Relaxed structures: HfTiC

In HfTiC, every C atom was replaced by Si or Ge. Each began in the structure of HfTiC, and the atoms and the lattice relaxed within its symmetry.

HfTiC (R3m), relaxed in r2SCAN+D3(BJ):
{"group": "R3m", "cell": {"a": 3.179, "c": 14.918}, "sites": [["C", "3a", 0, 0, 0.5065], ["Hf", "3a", 0, 0, 0.7505], ["Ti", "3a", 0, 0, 0.243]]}

HfTiSi (R3m), unstable to distortion according to a learned potential, relaxed in r2SCAN+D3(BJ):
{"group": "R3m", "cell": {"a": 3.642, "c": 14.688}, "sites": [["Hf", "3a", 0, 0, 0.2644], ["Si", "3a", 0, 0, 0.4935], ["Ti", "3a", 0, 0, 0.7421]]}

HfTiGe (R3m), unstable to distortion according to a learned potential, relaxed in r2SCAN+D3(BJ):
{"group": "R3m", "cell": {"a": 3.67, "c": 15.008}, "sites": [["Ge", "3a", 0, 0, 0.5067], ["Hf", "3a", 0, 0, 0.7342], ["Ti", "3a", 0, 0, 0.2591]]}
